Relaxed structures: Ba7Sr4Ca

In Ba7Sr4Ca, one Sr atom in 16 (site 1 of 2) was replaced by Y or La. All runs used one cell of 48 atoms, in which the atoms and the lattice relaxed.

Ba7Sr4Ca (P-3m1), relaxed in PBEsol:
{"group": "P-3m1", "cell": {"a": 6.754, "c": 16.67}, "sites": [["Ba", "1a", 0, 0, 0], ["Ba", "2c", 0, 0, 0.2549], ["Ba", "2d", "1/3", "2/3", 0.1663], ["Ba", "2d", "1/3", "2/3", 0.4213], ["Ca", "1b", 0, 0, 0.5], ["Sr", "2d", "1/3", "2/3", 0.6681], ["Sr", "2d", "1/3", "2/3", 0.9155]]}

Ba7Sr4Ca (P-3m1), relaxed in B3LYP:
{"group": "P-3m1", "cell": {"a": 7.034, "c": 17.398}, "sites": [["Ba", "1a", 0, 0, 0], ["Ba", "2c", 0, 0, 0.2568], ["Ba", "2d", "1/3", "2/3", 0.5781], ["Ba", "2d", "1/3", "2/3", 0.835], ["Ca", "1b", 0, 0, 0.5], ["Sr", "2d", "1/3", "2/3", 0.0911], ["Sr", "2d", "1/3", "2/3", 0.3308]]}

Y substituting for Sr (site 1 of 2) in Ba7Sr4Ca (P-3m1), 1 in 16, spin-polarized, relaxed in r2SCAN (doubtful: the cells may be in different spin or electronic states, so their differences needn't come from the stated change):
{"group": "P3m1", "cell": {"a": 13.931, "c": 17.136}, "sites": [["Ba", "1a", 0, 0, 0.1653], ["Ba", "1a", 0, 0, 0.4326], ["Ba", "1b", "1/3", "2/3", 0.0053], ["Ba", "1b", "1/3", "2/3", 0.2614], ["Ba", "1b", "1/3", "2/3", 0.7538], ["Ba", "1c", "2/3", "1/3", 0.5686], ["Ba", "1c", "2/3", "1/3", 0.8212], ["Ba", "3d", 0.1582, 0.3164, 0.5787], ["Ba", "3d", 0.1642, 0.3284, 0.8275], ["Ba", "3d", 0.3253, 0.1626, 0.7411], ["Ba", "3d", 0.3321, 0.166, 0], ["Ba", "3d", 0.3321, 0.1661, 0.2603], ["Ba", "3d", 0.5003, 0.0005, 0.1683], ["Ba", "3d", 0.5007, 0.0014, 0.4199], ["Ca", "1b", "1/3", "2/3", 0.5096], ["Ca", "3d", 0.334, 0.167, 0.5021], ["Sr", "1a", 0, 0, 0.91], ["Sr", "1c", "2/3", "1/3", 0.0785], ["Sr", "1c", "2/3", "1/3", 0.3229], ["Sr", "3d", 0.0016, 0.5008, 0.9147], ["Sr", "3d", 0.004, 0.502, 0.6676], ["Sr", "3d", 0.1669, 0.3337, 0.3321], ["Sr", "3d", 0.1673, 0.3346, 0.085], ["Y", "1a", 0, 0, 0.6787]]}

Y substituting for Sr (site 1 of 2) in Ba7Sr4Ca (P-3m1), 1 in 16, spin-polarized, relaxed in PBEsol (doubtful):
{"group": "P3m1", "cell": {"a": 13.448, "c": 16.582}, "sites": [["Ba", "1a", 0, 0, 0.1661], ["Ba", "1a", 0, 0, 0.4303], ["Ba", "1b", "1/3", "2/3", 0.0025], ["Ba", "1b", "1/3", "2/3", 0.2564], ["Ba", "1b", "1/3", "2/3", 0.7487], ["Ba", "1c", "2/3", "1/3", 0.5774], ["Ba", "1c", "2/3", "1/3", 0.8306], ["Ba", "3d", 0.0007, 0.5004, 0.4221], ["Ba", "3d", 0.1602, 0.3205, 0.5818], ["Ba", "3d", 0.1666, 0.3332, 0.8331], ["Ba", "3d", 0.3189, 0.1595, 0.7406], ["Ba", "3d", 0.333, 0.1665, 0.2542], ["Ba", "3d", 0.3334, 0.1667, 0.9986], ["Ba", "3d", 0.5001, 0.0002, 0.167], ["Ca", "1b", "1/3", "2/3", 0.5044], ["Ca", "3d", 0.3323, 0.1662, 0.4999], ["Sr", "1a", 0, 0, 0.9048], ["Sr", "1c", "2/3", "1/3", 0.0837], ["Sr", "1c", "2/3", "1/3", 0.3314], ["Sr", "3d", 0.0014, 0.5007, 0.9161], ["Sr", "3d", 0.166, 0.3319, 0.3326], ["Sr", "3d", 0.1669, 0.3337, 0.0846], ["Sr", "3d", 0.5001, 0.0002, 0.6685], ["Y", "1a", 0, 0, 0.6667]]}

La substituting for Sr (site 1 of 2) in Ba7Sr4Ca (P-3m1), 1 in 16, spin-polarized, relaxed in r2SCAN (doubtful: the cells may be in different spin or electronic states, so their differences needn't come from the stated change):
{"group": "P3m1", "cell": {"a": 13.927, "c": 17.155}, "sites": [["Ba", "1a", 0, 0, 0.1614], ["Ba", "1a", 0, 0, 0.4277], ["Ba", "1b", "1/3", "2/3", 0.0045], ["Ba", "1b", "1/3", "2/3", 0.2633], ["Ba", "1b", "1/3", "2/3", 0.7533], ["Ba", "1c", "2/3", "1/3", 0.5662], ["Ba", "1c", "2/3", "1/3", 0.8226], ["Ba", "3d", 0, 0.5, 0.1682], ["Ba", "3d", 0.1628, 0.3255, 0.5799], ["Ba", "3d", 0.1648, 0.3295, 0.8295], ["Ba", "3d", 0.324, 0.162, 0.741], ["Ba", "3d", 0.3339, 0.167, 0.0017], ["Ba", "3d", 0.3349, 0.1675, 0.2577], ["Ba", "3d", 0.5018, 0.0036, 0.4223], ["Ca", "1b", "1/3", "2/3", 0.5081], ["Ca", "3d", 0.326, 0.163, 0.5012], ["La", "1a", 0, 0, 0.6671], ["Sr", "1a", 0, 0, 0.9093], ["Sr", "1c", "2/3", "1/3", 0.0788], ["Sr", "1c", "2/3", "1/3", 0.3214], ["Sr", "3d", 0.0004, 0.5002, 0.9143], ["Sr", "3d", 0.0025, 0.5012, 0.6695], ["Sr", "3d", 0.1656, 0.3312, 0.3333], ["Sr", "3d", 0.167, 0.3339, 0.0868]]}

La substituting for Sr (site 1 of 2) in Ba7Sr4Ca (P-3m1), 1 in 16, spin-polarized, relaxed in PBEsol (doubtful):
{"group": "P3m1", "cell": {"a": 13.454, "c": 16.599}, "sites": [["Ba", "1a", 0, 0, 0.1652], ["Ba", "1a", 0, 0, 0.4245], ["Ba", "1b", "1/3", "2/3", 0.0018], ["Ba", "1b", "1/3", "2/3", 0.2547], ["Ba", "1b", "1/3", "2/3", 0.7464], ["Ba", "1c", "2/3", "1/3", 0.576], ["Ba", "1c", "2/3", "1/3", 0.8298], ["Ba", "3d", 0, 0.5, 0.1679], ["Ba", "3d", 0.162, 0.324, 0.5816], ["Ba", "3d", 0.1671, 0.3342, 0.8339], ["Ba", "3d", 0.3194, 0.1597, 0.7416], ["Ba", "3d", 0.3317, 0.1658, 0.2539], ["Ba", "3d", 0.3337, 0.1669, 0.9992], ["Ba", "3d", 0.5001, 0.0001, 0.4228], ["Ca", "1b", "1/3", "2/3", 0.5021], ["Ca", "3d", 0.3301, 0.165, 0.5003], ["La", "1a", 0, 0, 0.6622], ["Sr", "1a", 0, 0, 0.9069], ["Sr", "1c", "2/3", "1/3", 0.0831], ["Sr", "1c", "2/3", "1/3", 0.3301], ["Sr", "3d", 0.0003, 0.5002, 0.9169], ["Sr", "3d", 0.1668, 0.3336, 0.0853], ["Sr", "3d", 0.1669, 0.3338, 0.3326], ["Sr", "3d", 0.5007, 0.0013, 0.6696]]}
